Orthorhombic LaY3Co4 from first principles

This crystal was modelled from LaCo (P63/mmc) by replacing 75% of the La by Y in an ordered pattern.

Method
We optimised the atoms and lattice with plane-wave r2SCAN, keeping the symmetry. For comparison we relaxed it with PBEsol and the machine-learned potential MACE-MPA-0.

Computing times, on virtual CPUs of a shared AMD EPYC server
Method | k-points | One run
r2SCAN | 9×9×9 | 5.1 min on 2 CPUs
PBEsol | 9×9×9 | 2.4 min on 2 CPUs
MACE-MPA-0 | n/a | under 1 s on 1 CPU
PBEsol+DMFT (w2dynamics) | 8×8×8 | not given
One run is the wall time to compute the 8-atom cell from scratch, at fixed geometry with those k-points, plus any analysis of its bands, orbitals and charges, which differs between methods. DMFT's k-points and times are for primitive cells, which can have fewer atoms, and one run covers its bands and all the iterations of its loop.

r2SCAN tends to overstate a metal's moments. Bulk LaY3Co4 was computed with parallel spins. At its relaxed geometry under PBEsol, one antiparallel start ends within 15 meV per magnetic atom, so the true order is left open. That test may not hold for r2SCAN, which finds much larger moments.

Structure
data_LaY3Co4
_symmetry_space_group_name_H-M 'Imm2'
_symmetry_Int_Tables_number 44
_cell_length_a 4.673
_cell_length_b 9.124
_cell_length_c 8.041
_cell_angle_alpha 90
_cell_angle_beta 90
_cell_angle_gamma 90
loop_
_atom_site_label
_atom_site_fract_x
_atom_site_fract_y
_atom_site_fract_z
Co1 0 0.1247 0.9943
Co2 0 0.3747 0.005
Y1 0 0 0.6595
La1 0.5 0 0.1758
Y2 0 0.2609 0.3331

Stability
At 0 K, r2SCAN finds no imaginary vibration at the zone centre. Its r2SCAN energy of mixing from LaCo and YCo in the P63/mmc structure is +5 meV/atom.

Properties
Method | Formation energy (eV/atom) | Spin moment per atom (μB) | Volume per atom (Å³) | Bulk modulus (GPa)
r2SCAN | −0.092 | 0.29 | 21.43 | n/a
PBEsol | −0.113 | 0.27 | 20.12 | 86
MACE-MPA-0 | −0.136 | n/a | 20.87 | 81

It has no band gap in r2SCAN. Dynamical mean-field theory (PBEsol+DMFT in w2dynamics; U = 7.3 eV and J = 0.88 eV on Co d; no 4f states) describes the paramagnet at 600 K. Such results depend on U and J. The paramagnet is a Fermi liquid. It has a mass enhancement of 1.9 and no large unscreened d moment.